Relaxed structures: In4SSeTe4

In In4SSeTe4 at 4 GPa, every In atom was replaced by Y or Sb. Each began in the structure of In4SSeTe4, and the atoms and the lattice relaxed at 4 GPa within its symmetry.

In4SSeTe4 (C2/m), at 4 GPa, relaxed in PBE+D3(BJ) (VASP):
{"group": "C2/m", "cell": {"a": 18.088, "b": 4.073, "c": 7.04, "beta": 97.4}, "sites": [["In", "4i", 0.0921, 0.5, 0.1925], ["In", "4i", 0.0932, 0, 0.7025], ["S", "2a", 0, 0, 0], ["Se", "2d", 0, 0.5, 0.5], ["Te", "4i", 0.1809, 0, 0.3933], ["Te", "4i", 0.1823, 0.5, 0.8935]]}

Y4SSeTe4 (C2/m), at 4 GPa, relaxed in PBE+D3(BJ) (VASP):
{"group": "C2/m", "cell": {"a": 19.326, "b": 4.025, "c": 6.972, "beta": 96.86}, "sites": [["S", "2a", 0, 0, 0], ["Se", "2d", 0, 0.5, 0.5], ["Te", "4i", 0.1781, 0, 0.3924], ["Te", "4i", 0.1805, 0.5, 0.8933], ["Y", "4i", 0.0867, 0.5, 0.1905], ["Y", "4i", 0.0881, 0, 0.701]]}

Sb4SSeTe4 (C2/m), at 4 GPa, relaxed in PBE+D3(BJ) (VASP):
{"group": "C2/m", "cell": {"a": 18.902, "b": 4.079, "c": 7.058, "beta": 97.18}, "sites": [["S", "2a", 0, 0, 0], ["Sb", "4i", 0.088, 0.5, 0.1903], ["Sb", "4i", 0.0901, 0, 0.702], ["Se", "2d", 0, 0.5, 0.5], ["Te", "4i", 0.1813, 0, 0.3932], ["Te", "4i", 0.1852, 0.5, 0.895]]}
